Relaxed structures: WMoTe4

A uniaxial stress strained a sheet of WMoTe4 along a shortest lattice vector. Positive strain is tensile. The atoms and the rest of the lattice relaxed, so that the only stress is the imposed one.

A sheet of WMoTe4, +1.5% uniaxial strain along a shortest lattice vector, relaxed in PBE (GPAW):
6
Lattice="3.6008 0 0 0 6.1269 0 0 0 16.6389" pbc="T T F"
Te 1.8 2.551 6.519
Te 0 5.621 6.519
Mo 1.8 0.501 8.319
W 0 3.571 8.319
Te 1.8 2.551 10.12
Te 0 5.621 10.12

A sheet of WMoTe4, +3% uniaxial strain along a shortest lattice vector, relaxed in PBE (GPAW):
6
Lattice="3.654 0 0 0 6.1052 0 0 0 16.6389" pbc="T T F"
Te 1.827 2.545 6.527
Te 0 5.604 6.527
Mo 1.827 0.493 8.319
W 0 3.551 8.319
Te 1.827 2.545 10.112
Te 0 5.604 10.112

A sheet of WMoTe4, +6% uniaxial strain along a shortest lattice vector, relaxed in PBE (GPAW):
6
Lattice="3.7604 0 0 0 6.0537 0 0 0 16.6389" pbc="T T F"
Te 1.88 2.531 6.542
Te 0 5.563 6.542
Mo 1.88 0.477 8.319
W 0 3.507 8.319
Te 1.88 2.531 10.097
Te 0 5.563 10.097

A sheet of WMoTe4, +6% uniaxial strain along a shortest lattice vector, other dimensions held, relaxed in PBE (GPAW):
6
Lattice="3.7604 0 0 0 6.1462 0 0 0 16.6389" pbc="T T F"
Te 1.88 2.568 6.551
Te 0 5.644 6.55
Mo 1.88 0.49 8.319
W 0 3.567 8.319
Te 1.88 2.568 10.088
Te 0 5.644 10.089
